Relaxed structures: WMo3SeTe7

A uniaxial stress strained WMo3SeTe7 along [100]. Positive strain is tensile. Indices refer to the conventional cell of the ordered crystal (Pm). The atoms and the rest of the lattice relaxed, so that the only stress is the imposed one.

WMo3SeTe7 (Pm), relaxed in PBE+D3(BJ) (VASP):
{"group": "Pm", "cell": {"a": 6.238, "b": 3.447, "c": 13.308, "beta": 92.54}, "sites": [["Mo", "1a", 0.6954, 0, 0.4884], ["Mo", "1b", 0.3369, 0.5, 0.5035], ["Mo", "1b", 0.7961, 0.5, 0.0001], ["Se", "1a", 0.5675, 0, 0.0995], ["Te", "1a", 0.0769, 0, 0.3904], ["Te", "1a", 0.4519, 0, 0.6521], ["Te", "1a", 0.8954, 0, 0.8522], ["Te", "1b", 0.0766, 0.5, 0.1623], ["Te", "1b", 0.3994, 0.5, 0.8934], ["Te", "1b", 0.5774, 0.5, 0.3387], ["Te", "1b", 0.9548, 0.5, 0.6053], ["W", "1a", 0.1719, 0, 0.014]]}

WMo3SeTe7 (Pm), -0.5% uniaxial strain along [100], relaxed in PBE+D3(BJ) (VASP):
{"group": "Pm", "cell": {"a": 6.207, "b": 3.453, "c": 13.336, "beta": 92.37}, "sites": [["Mo", "1a", 0.6949, 0, 0.4881], ["Mo", "1b", 0.3369, 0.5, 0.5035], ["Mo", "1b", 0.7966, 0.5, 0.0001], ["Se", "1a", 0.5676, 0, 0.0997], ["Te", "1a", 0.0778, 0, 0.3902], ["Te", "1a", 0.4503, 0, 0.6519], ["Te", "1a", 0.8957, 0, 0.8524], ["Te", "1b", 0.0767, 0.5, 0.1623], ["Te", "1b", 0.3998, 0.5, 0.8934], ["Te", "1b", 0.5784, 0.5, 0.3387], ["Te", "1b", 0.9534, 0.5, 0.6053], ["W", "1a", 0.1719, 0, 0.0143]]}

WMo3SeTe7 (Pm), +0.5% uniaxial strain along [100], relaxed in PBE+D3(BJ) (VASP):
{"group": "Pm", "cell": {"a": 6.269, "b": 3.443, "c": 13.282, "beta": 92.68}, "sites": [["Mo", "1a", 0.6959, 0, 0.4886], ["Mo", "1b", 0.337, 0.5, 0.5034], ["Mo", "1b", 0.7954, 0.5, 0.0001], ["Se", "1a", 0.5674, 0, 0.0993], ["Te", "1a", 0.0762, 0, 0.3907], ["Te", "1a", 0.4532, 0, 0.6522], ["Te", "1a", 0.895, 0, 0.852], ["Te", "1b", 0.0765, 0.5, 0.1623], ["Te", "1b", 0.3989, 0.5, 0.8934], ["Te", "1b", 0.5766, 0.5, 0.3387], ["Te", "1b", 0.9562, 0.5, 0.6053], ["W", "1a", 0.1718, 0, 0.0139]]}

WMo3SeTe7 (Pm), +1% uniaxial strain along [100], relaxed in PBE+D3(BJ) (VASP):
{"group": "Pm", "cell": {"a": 6.3, "b": 3.437, "c": 13.26, "beta": 92.82}, "sites": [["Mo", "1a", 0.6964, 0, 0.4889], ["Mo", "1b", 0.3369, 0.5, 0.5033], ["Mo", "1b", 0.7948, 0.5, 0.0001], ["Se", "1a", 0.5673, 0, 0.0991], ["Te", "1a", 0.0754, 0, 0.3909], ["Te", "1a", 0.4544, 0, 0.6523], ["Te", "1a", 0.8947, 0, 0.8519], ["Te", "1b", 0.0764, 0.5, 0.1623], ["Te", "1b", 0.3985, 0.5, 0.8935], ["Te", "1b", 0.5759, 0.5, 0.3388], ["Te", "1b", 0.9574, 0.5, 0.6053], ["W", "1a", 0.1718, 0, 0.0137]]}

WMo3SeTe7 (Pm), +1% uniaxial strain along [100], other dimensions held, relaxed in PBE+D3(BJ) (VASP):
{"group": "Pm", "cell": {"a": 6.3, "b": 3.448, "c": 13.306, "beta": 92.52}, "sites": [["Mo", "1a", 0.6963, 0, 0.4886], ["Mo", "1b", 0.337, 0.5, 0.5033], ["Mo", "1b", 0.7951, 0.5, 0.0003], ["Se", "1a", 0.5665, 0, 0.0989], ["Te", "1a", 0.077, 0, 0.3911], ["Te", "1a", 0.4529, 0, 0.6516], ["Te", "1a", 0.8957, 0, 0.8527], ["Te", "1b", 0.0754, 0.5, 0.1618], ["Te", "1b", 0.3995, 0.5, 0.8941], ["Te", "1b", 0.5774, 0.5, 0.3392], ["Te", "1b", 0.9557, 0.5, 0.6047], ["W", "1a", 0.1716, 0, 0.0138]]}
